Crystal record: YSc2In3N6 (C2/m)

YSc2In3N6 was modelled from ScInN2 (P4/mmm; itself made from ScN by substitution) by replacing 33.3% of the Sc by Y in an ordered pattern.

PBEsol: plane-wave DFT (Quantum ESPRESSO), gave the structure
MACE-MPA-0+D3(BJ): machine-learned potential, relaxed for itself

Computing times, on virtual CPUs of a shared server
Method | k-points | One run
PBEsol (Quantum ESPRESSO) | 6×6×4 | 2.3 min on 8 CPUs
MACE-MPA-0+D3(BJ) | n/a | under 1 s on 1 CPU
One run is the wall time to compute the 12-atom cell from scratch, at fixed geometry with those k-points, plus any analysis of its bands, orbitals and charges, which differs between methods.

The crystal is monoclinic (C2/m). Its primitive cell in extended XYZ format, in Å:
12
Lattice="3.2759 -3.2759 0 -3.269 0.007 -4.6438 3.2645 3.2645 -4.6455" pbc="T T T"
N 3.278 0.002 -6.883
N -0.007 -0.007 -2.406
N 3.27 -0.006 -2.323
N 1.691 -1.584 -4.654
N 1.58 1.58 -4.635
N 1.638 -1.638 0
Y 0 0 0
Sc 0.031 0.031 -4.65
Sc 3.241 -0.035 -4.64
In 1.645 -1.631 -2.328
In 1.632 1.632 -2.323
In 1.626 1.626 -6.962

Y has 6 N at 2.32 to 2.41 Å; Sc has 6 N at 2.19 to 2.35 Å; In has 6 N at 2.30 to 2.33 Å.

Property | Method and value
Band gap (eV) | PBEsol gives 0.26
Formation energy (eV/atom) | PBEsol gives −0.885, MACE-MPA-0+D3(BJ) gives −0.915
Volume per atom (Å³) | PBEsol gives 12.41, MACE-MPA-0+D3(BJ) gives 12.51
Bulk modulus (GPa) | MACE-MPA-0+D3(BJ) gives 186
Highest TO phonon at Γ (cm⁻¹) | PBEsol gives 552, MACE-MPA-0+D3(BJ) gives 514

At 0 K, PBEsol finds no imaginary vibration at the zone centre.